Relaxed structures: InAlBSb3

One point defect at a time was put into InAlBSb3: Al vacancy; Sb-on-Al antisite; In vacancy. The perfect cell has 30 atoms. Its lattice was held, and the atoms relaxed.

A neutral Al vacancy in InAlBSb3 (Imm2), 30-atom cell, relaxed in r2SCAN:
29
Lattice="8.3649 -4.1998 0 4.1824 8.3995 0 6.2736 2.0999 9.2826" pbc="T T T"
B 4.218 -0.01 0.08
B 8.347 0.015 0.098
B 4.2 4.185 0.098
B 8.329 4.21 0.08
B 12.547 4.2 0.089
Sb 8.423 -2.094 1.344
Sb 4.458 2.079 1.339
Sb 8.089 2.12 1.339
Sb 4.124 6.294 1.344
Sb 8.365 6.3 1.33
Al 10.618 -2.129 2.937
Al 10.294 2.129 2.937
Al 6.247 6.176 3.001
Al 10.482 6.424 3.001
Sb 6.262 0.382 4.274
Sb 6.285 3.818 4.274
Sb 10.456 0 4.505
Sb 14.682 4.142 4.531
Sb 10.413 4.258 4.531
In 8.23 0.025 6.219
In 12.682 -0.025 6.219
In 8.198 4.231 6.268
In 12.547 4.2 6.324
In 8.531 8.369 6.268
Sb 12.571 2.043 8.115
Sb 8.372 2.113 8.141
Sb 16.723 6.287 8.141
Sb 12.523 6.356 8.115
Sb 8.365 6.3 8.179

A neutral Al vacancy in InAlBSb3 (Imm2), 30-atom cell, relaxed in PBEsol:
29
Lattice="8.3163 -4.1662 0 4.1581 8.3324 0 6.2372 2.0831 9.245" pbc="T T T"
B 4.195 -0.01 0.082
B 8.3 0.019 0.111
B 4.175 4.147 0.111
B 8.28 4.176 0.082
B 12.474 4.166 0.091
Sb 8.376 -2.08 1.329
Sb 4.459 2.061 1.349
Sb 8.016 2.105 1.349
Sb 4.098 6.246 1.329
Sb 8.316 6.249 1.309
Al 10.564 -2.116 2.919
Al 10.226 2.116 2.919
Al 6.211 6.12 2.986
Al 10.421 6.379 2.986
Sb 6.231 0.444 4.186
Sb 6.244 3.722 4.186
Sb 10.395 0 4.502
Sb 14.614 4.101 4.531
Sb 10.335 4.231 4.531
In 8.15 0.03 6.187
In 12.641 -0.03 6.187
In 8.102 4.201 6.238
In 8.531 8.297 6.238
In 12.474 4.166 6.307
Sb 12.504 2.022 8.101
Sb 8.319 2.099 8.123
Sb 16.63 6.233 8.123
Sb 12.445 6.31 8.101
Sb 8.316 6.249 8.168

A neutral Sb-on-Al antisite in InAlBSb3 (Imm2), 30-atom cell, relaxed in r2SCAN:
30
Lattice="8.3649 -4.1998 0 4.1824 8.3995 0 6.2736 2.0999 9.2826" pbc="T T T"
B 8.354 -0.052 0.03
B 4.168 -0.014 0.039
B 8.379 4.214 0.039
B 4.193 4.251 0.03
B 12.547 4.2 0.069
Sb 4.03 2.116 1.154
Sb 8.517 2.084 1.154
Sb 8.351 -2.106 1.277
Sb 4.196 6.306 1.277
Sb 8.365 6.3 1.267
Al 10.419 -2.088 2.914
Al 10.493 2.088 2.914
Al 6.286 6.328 2.879
Al 10.444 6.271 2.879
Sb 6.274 2.1 2.956
Sb 10.456 0 4.481
Sb 10.471 4.187 4.47
Sb 14.624 4.213 4.47
Sb 6.261 -0.2 4.661
Sb 6.286 4.4 4.661
In 8.456 4.196 6.348
In 12.547 4.2 6.31
In 8.274 8.403 6.348
In 8.424 -0.006 6.354
In 12.489 0.006 6.354
Sb 8.354 2.1 8.142
Sb 12.527 2.108 8.138
Sb 8.365 6.3 8.137
Sb 12.568 6.291 8.138
Sb 16.74 6.299 8.142

A neutral Sb-on-Al antisite in InAlBSb3 (Imm2), 30-atom cell, relaxed in PBEsol:
30
Lattice="8.3163 -4.1662 0 4.1581 8.3324 0 6.2372 2.0831 9.245" pbc="T T T"
B 8.307 -0.05 0.028
B 4.148 -0.015 0.036
B 4.168 4.216 0.028
B 8.326 4.181 0.036
B 12.474 4.166 0.066
Sb 3.998 2.098 1.13
Sb 8.476 2.069 1.13
Sb 8.316 6.249 1.238
Sb 8.307 -2.09 1.252
Sb 4.168 6.256 1.252
Al 10.357 -2.076 2.903
Sb 6.237 2.083 2.933
Al 10.434 2.076 2.903
Al 10.383 6.23 2.853
Al 6.249 6.268 2.853
Sb 10.395 0 4.473
Sb 10.415 4.167 4.458
Sb 14.533 4.166 4.458
Sb 6.223 -0.191 4.644
Sb 6.251 4.357 4.644
In 8.374 -0.001 6.336
In 12.417 0.001 6.336
In 8.41 4.162 6.327
In 12.474 4.166 6.295
In 8.222 8.336 6.327
Sb 8.309 2.087 8.128
Sb 12.458 2.091 8.123
Sb 8.316 6.249 8.121
Sb 12.491 6.241 8.123
Sb 16.64 6.245 8.128

A neutral In vacancy in InAlBSb3 (Imm2), 30-atom cell, relaxed in r2SCAN:
29
Lattice="8.3649 -4.1998 0 4.1824 8.3995 0 6.2736 2.0999 9.2826" pbc="T T T"
B 8.364 -4.136 0.045
B 4.183 -0.064 0.045
B 4.182 4.2 0.018
B 8.328 -0.017 0.06
B 8.402 4.217 0.06
Sb 4.202 2.049 1.247
Sb 4.162 6.35 1.247
Sb 8.424 -2.071 1.349
Sb 8.365 2.1 1.278
Sb 8.306 6.271 1.349
Al 10.46 2.018 2.921
Al 6.27 2.181 2.921
Al 10.456 6.3 2.938
Al 10.528 -2.053 2.97
Al 6.201 6.252 2.97
Sb 6.431 0.042 4.489
Sb 10.299 4.158 4.489
Sb 14.639 4.2 4.52
Sb 10.96 0.007 4.578
Sb 5.77 4.193 4.578
In 8.629 -0.057 6.273
In 12.469 3.944 6.305
In 8.1 4.257 6.273
In 8.444 8.655 6.305
Sb 12.564 -1.706 8.106
Sb 12.531 1.706 8.106
Sb 8.365 2.1 8.092
Sb 12.577 6.188 8.092
Sb 8.335 6.411 8.092

A neutral In vacancy in InAlBSb3 (Imm2), 30-atom cell, relaxed in PBEsol:
29
Lattice="8.3163 -4.1662 0 4.1581 8.3324 0 6.2372 2.0831 9.245" pbc="T T T"
B 8.322 -4.099 0.043
B 4.152 -0.068 0.043
B 8.28 -0.017 0.047
B 4.158 4.166 0.019
B 8.352 4.183 0.047
Sb 4.178 2.038 1.228
Sb 8.316 2.083 1.245
Sb 4.139 6.295 1.228
Sb 8.383 -2.048 1.324
Sb 8.249 6.215 1.324
Al 10.394 1.97 2.907
Al 6.239 2.196 2.907
Al 10.395 6.249 2.91
Al 10.47 -2.013 2.967
Al 6.163 6.179 2.967
Sb 6.399 0.052 4.46
Sb 10.234 4.115 4.46
Sb 14.554 4.166 4.5
Sb 10.921 0.009 4.614
Sb 5.711 4.157 4.614
In 8.569 -0.066 6.253
In 12.391 3.893 6.275
In 8.064 4.232 6.253
In 8.4 8.605 6.275
Sb 12.494 -1.666 8.077
Sb 12.455 1.666 8.077
Sb 8.316 2.083 8.071
Sb 12.499 6.123 8.07
Sb 8.292 6.375 8.07
